Relaxed structures: Ca2FeN2

In Ca2FeN2, one N atom in 12 (next to 2 Fe) was replaced by C, P or S. All runs used one cell of 30 atoms, in which the atoms and the lattice relaxed.

C substituting for N (next to 2 Fe) in Ca2FeN2 (C2/m), 1 in 12, spin-polarized, not the ground state, relaxed in r2SCAN:
30
Lattice="3.4889 0 -5.7415 5.413 -7.44 -0.0082 -5.413 -7.44 0.0082" pbc="T T T"
Ca -0.326 -9.911 -5.15
Ca -0.326 -4.969 -5.15
N -0.294 -7.44 -5.061
Ca 5.082 -7.44 -5.141
N 5.133 -9.939 -5.036
N 5.133 -4.941 -5.036
Ca 2.964 -9.917 -4.174
Ca -2.441 -7.44 -4.167
Ca 2.964 -4.963 -4.174
N 2.726 -7.44 -4.074
N 2.634 -12.399 -3.977
N 2.634 -2.481 -3.977
Fe 0.897 -7.44 -3.688
Fe 0.818 -12.402 -3.592
Fe 0.818 -2.478 -3.592
Fe 2.717 -7.44 -2.171
Fe 2.649 -12.4 -2.124
Fe 2.649 -2.48 -2.124
C 0.876 -7.44 -1.831
N 0.836 -12.415 -1.736
N 0.836 -2.465 -1.736
Ca 5.934 -7.44 -1.554
Ca 0.498 -9.987 -1.536
Ca 0.498 -4.893 -1.536
N -1.667 -9.935 -0.68
N 3.767 -7.44 -0.679
N -1.667 -4.945 -0.68
Ca 3.785 -9.907 -0.558
Ca -1.577 -7.44 -0.632
Ca 3.785 -4.973 -0.558

C substituting for N (next to 2 Fe) in Ca2FeN2 (C2/m), 1 in 12, spin-polarized, not the ground state, relaxed in PBEsol:
30
Lattice="3.4396 0 -5.6494 5.346 -7.371 -0.0022 -5.346 -7.371 0.0022" pbc="T T T"
Ca -0.338 -9.821 -5.046
N 5.06 -9.84 -4.97
N -0.283 -7.371 -4.987
Ca 5.031 -7.371 -5.019
Ca -0.338 -4.921 -5.046
N 5.06 -4.902 -4.97
Ca 2.91 -9.835 -4.101
Ca -2.418 -7.371 -4.082
Ca 2.91 -4.907 -4.101
N 2.594 -12.284 -3.927
N 2.631 -7.371 -3.944
N 2.594 -2.458 -3.927
Fe 0.857 -7.371 -3.604
Fe 0.8 -12.286 -3.55
Fe 0.8 -2.456 -3.55
Fe 2.626 -12.284 -2.087
Fe 2.657 -7.371 -2.114
Fe 2.626 -2.458 -2.087
C 0.881 -7.371 -1.798
N 0.833 -12.291 -1.71
N 0.833 -2.451 -1.71
Ca 0.516 -9.872 -1.541
Ca 5.861 -7.371 -1.545
Ca 0.516 -4.87 -1.541
N -1.632 -9.837 -0.669
N 3.714 -7.371 -0.66
N -1.632 -4.905 -0.669
Ca 3.755 -9.814 -0.587
Ca -1.584 -7.371 -0.613
Ca 3.755 -4.928 -0.587

P substituting for N (next to 2 Fe) in Ca2FeN2 (C2/m), 1 in 12, spin-polarized, not the ground state, relaxed in r2SCAN (doubtful: the run may have ended in a false, metastable or unconverged electronic or spin state):
30
Lattice="3.696 0 -5.9708 5.4938 -7.4604 -0.1551 -5.4938 -7.4604 0.1551" pbc="T T T"
N 5.334 -9.986 -5.295
Ca -0.109 -9.927 -5.326
N -0.128 -7.46 -5.325
Ca 5.347 -7.46 -5.331
Ca -0.109 -4.994 -5.326
N 5.334 -4.935 -5.295
Ca 3.172 -9.953 -4.342
Ca 3.172 -4.967 -4.342
Ca -2.201 -7.46 -4.181
N 2.896 -7.46 -4.193
N 2.766 -12.453 -4.086
N 2.766 -2.468 -4.086
Fe 1.075 -7.46 -4.007
Fe 0.945 -12.452 -3.707
Fe 0.945 -2.468 -3.707
Fe 2.86 -7.46 -2.288
Fe 2.757 -12.418 -2.226
Fe 2.757 -2.503 -2.226
P 0.715 -7.46 -1.942
N 0.95 -12.496 -1.849
Ca 5.999 -7.46 -1.784
N 0.95 -2.425 -1.849
Ca 0.453 -10.175 -1.559
Ca 0.453 -4.745 -1.559
N 3.88 -7.46 -0.777
N -1.674 -10.019 -0.608
Ca 3.752 -9.89 -0.58
Ca -1.695 -7.46 -0.578
Ca 3.752 -5.03 -0.58
N -1.674 -4.902 -0.608

P substituting for N (next to 2 Fe) in Ca2FeN2 (C2/m), 1 in 12, spin-polarized, not the ground state, relaxed in PBEsol:
30
Lattice="3.6214 0 -5.8666 5.4192 -7.415 -0.13 -5.4192 -7.415 0.13" pbc="T T T"
Ca -0.154 -9.866 -5.217
N 5.239 -9.925 -5.204
N -0.161 -7.415 -5.247
Ca 5.248 -7.415 -5.19
Ca -0.154 -4.964 -5.217
N 5.239 -4.905 -5.204
Ca 3.09 -9.89 -4.254
Ca 3.09 -4.94 -4.254
Ca -2.218 -7.415 -4.109
N 2.844 -7.415 -4.114
N 2.702 -12.373 -4.02
N 2.702 -2.458 -4.02
Fe 1.037 -7.415 -3.938
Fe 0.907 -12.378 -3.654
Fe 0.907 -2.452 -3.654
Fe 2.716 -12.352 -2.178
Fe 2.832 -7.415 -2.248
Fe 2.716 -2.478 -2.178
P 0.723 -7.415 -1.888
N 0.931 -12.421 -1.814
N 0.931 -2.409 -1.814
Ca 5.933 -7.415 -1.748
Ca 0.468 -10.11 -1.552
Ca 0.468 -4.72 -1.552
N 3.821 -7.415 -0.751
N -1.651 -9.95 -0.608
Ca 3.721 -9.833 -0.588
Ca -1.676 -7.415 -0.592
Ca 3.721 -4.997 -0.588
N -1.651 -4.881 -0.608

S substituting for N (next to 2 Fe) in Ca2FeN2 (C2/m), 1 in 12, spin-polarized, not the ground state, relaxed in r2SCAN (doubtful: the cells may be in different spin or electronic states, so their differences needn't come from the stated change):
30
Lattice="3.6113 0 -6.0012 5.4758 -7.4823 -0.0873 -5.4758 -7.4823 0.0873" pbc="T T T"
Ca -0.208 -9.973 -5.417
Ca -0.208 -4.992 -5.417
N 5.269 -9.995 -5.337
N -0.184 -7.482 -5.325
Ca 5.242 -7.482 -5.336
N 5.269 -4.97 -5.337
Ca 3.084 -9.996 -4.428
Ca 3.084 -4.969 -4.428
Ca -2.315 -7.482 -4.313
N 2.797 -7.482 -4.267
N 2.731 -12.496 -4.167
N 2.731 -2.468 -4.167
Fe 1.006 -7.482 -3.972
Fe 0.848 -12.498 -3.733
Fe 0.848 -2.467 -3.733
Fe 2.767 -12.465 -2.255
Fe 2.856 -7.482 -2.3
Fe 2.767 -2.5 -2.255
N 0.908 -12.524 -1.811
S 0.636 -7.482 -1.784
N 0.908 -2.441 -1.811
Ca 5.986 -7.482 -1.674
Ca 0.48 -10.161 -1.571
Ca 0.48 -4.804 -1.571
N 3.84 -7.482 -0.724
N -1.677 -10.034 -0.642
N -1.677 -4.93 -0.642
Ca 3.805 -9.936 -0.534
Ca -1.705 -7.482 -0.534
Ca 3.805 -5.028 -0.534

S substituting for N (next to 2 Fe) in Ca2FeN2 (C2/m), 1 in 12, spin-polarized, not the ground state, relaxed in PBEsol:
30
Lattice="3.5467 0 -5.7759 5.4015 -7.4169 -0.0697 -5.4015 -7.4169 0.0697" pbc="T T T"
Ca -0.236 -9.885 -5.155
Ca -0.236 -4.948 -5.155
N 5.183 -9.914 -5.109
N -0.212 -7.417 -5.133
Ca 5.186 -7.417 -5.06
N 5.183 -4.919 -5.109
Ca 3.019 -9.895 -4.206
Ca 3.019 -4.939 -4.206
Ca -2.32 -7.417 -4.124
N 2.666 -12.369 -3.992
N 2.743 -7.417 -4.038
N 2.666 -2.465 -3.992
Fe 0.953 -7.417 -3.791
Fe 0.869 -12.38 -3.62
Fe 0.869 -2.454 -3.62
Fe 2.784 -7.417 -2.206
Fe 2.684 -12.36 -2.148
Fe 2.684 -2.474 -2.148
N 0.894 -12.408 -1.777
N 0.894 -2.425 -1.777
S 0.678 -7.417 -1.706
Ca 5.923 -7.417 -1.652
Ca 0.495 -10.055 -1.564
Ca 0.495 -4.779 -1.564
N 3.797 -7.417 -0.713
N -1.651 -9.935 -0.649
Ca 3.755 -9.85 -0.598
Ca -1.69 -7.417 -0.582
Ca 3.755 -4.984 -0.598
N -1.651 -4.899 -0.649
